BaV3O7 (Pmmn)

The starting structure is that of SrV3O7 (Pmmn), with Sr replaced by Ba.

VASP relaxed the atoms and the lattice in PBE+U, with PBE PAW potentials (O, V_pv, Ba_sv_GW), a 520 eV cutoff, Gaussian smearing of 0.05 eV, U = 3.25 eV on V d and 4×2×4 k-points along the computed cell's own vectors. r2SCAN was run once at that geometry, with no U, from the same starting spins. The spins are collinear and spin–orbit coupling is left out, so no moment has an orbital part. An atom's moment is the part within a sphere round it, so the atoms' moments needn't add up to the cell's. In a test, such moments on V to Ni lay typically 0.2 to 0.4 μB from measured ordered moments. In a test, a search of spin orders like the one below ended with antiparallel spins for three in four known antiferromagnets, and with parallel ones for seven in eight ferromagnets.

Computing times, on virtual CPUs of a shared server
Method | k-points | Work | Runs | Total CPU time
PBE+U (VASP) | 4×2×4 | 1 cell of 22 atoms, relaxed | 4 | 2.4 h
r2SCAN (VASP) | 4×2×4 | 1 cell of 22 atoms, fixed geometry | 1 | 66 min
A total includes any relaxation, mostly from another method's geometry, and further runs for band edges, spin states, other properties or references, whose cells and meshes can differ.

The PBE+U formation energy is against the pure elements, each relaxed by the same method but with no U on V. It includes the fitted corrections of Wang et al. (2021) that the Materials Project uses: −0.687 eV for each O and −1.700 eV for each V. In a test on known compounds, such values lay typically 0.05 eV per atom from measured enthalpies, and over 0.18 in one case of ten. It doesn't show whether the crystal is stable against other compounds.

Property | Method and value
Net spin moment of the 22-atom cell | PBE+U gives 6.00 μB, r2SCAN gives 6.00 μB
Formation energy | PBE+U gives −2.714 eV/atom
Volume | PBE+U gives 15.68 Å³ per atom

In PBE+U the state given has parallel spins, and a gap at the computed k-points. Its spins started with sizes of 3 μB on V. The crystal was first relaxed from a start with parallel spins, and two other patterns of signs were then tried at that geometry. The first state is the one given. The nearest other had antiparallel spins that don't cancel, with a net moment of 2.00 μB for this cell, and lay within 1 meV per atom of V of it, above or below. So small a difference leaves the true order open. The relaxation kept the symmetry of the atoms and their starting spins. Any distortions of under 0.02 Å were then averaged out.

The crystal is orthorhombic (Pmmn). Its 22-atom cell in JSON:
{"lattice_angstrom": [[5.3859, 0.0, 0.0], [0.0, 10.6146, 0.0], [0.0, 0.0, 6.0343]], "species": ["O", "O", "O", "O", "O", "O", "O", "O", "O", "O", "O", "O", "O", "O", "V", "V", "V", "V", "V", "V", "Ba", "Ba"], "fractional": [[0.5, 0.0, 0.645], [0.0, 0.5, 0.355], [0.0, 0.2018, 0.6201], [0.5, 0.2982, 0.3799], [0.5, 0.7018, 0.3799], [0.0, 0.7982, 0.6201], [0.7355, 0.1304, 0.0384], [0.2355, 0.3696, 0.9616], [0.7645, 0.6304, 0.9616], [0.2645, 0.8696, 0.0384], [0.7645, 0.3696, 0.9616], [0.2645, 0.1304, 0.0384], [0.7355, 0.8696, 0.0384], [0.2355, 0.6304, 0.9616], [0.5, 0.0, 0.9207], [0.5, 0.2682, 0.11], [0.5, 0.7318, 0.11], [0.0, 0.5, 0.0793], [0.0, 0.2318, 0.89], [0.0, 0.7682, 0.89], [0.0, 0.0, 0.3736], [0.5, 0.5, 0.6264]]}

Spin moments in μB, in the same order of atoms:
PBE+U: −0.10 −0.10 −0.09 −0.09 −0.09 −0.09 −0.01 −0.01 −0.01 −0.01 −0.01 −0.01 −0.01 −0.01 1.06 1.07 1.07 1.06 1.07 1.07 0.00 0.00
r2SCAN: −0.11 −0.11 −0.10 −0.10 −0.10 −0.10 0.00 0.00 0.00 0.00 0.00 0.00 0.00 0.00 1.04 1.04 1.04 1.04 1.04 1.04 0.00 0.00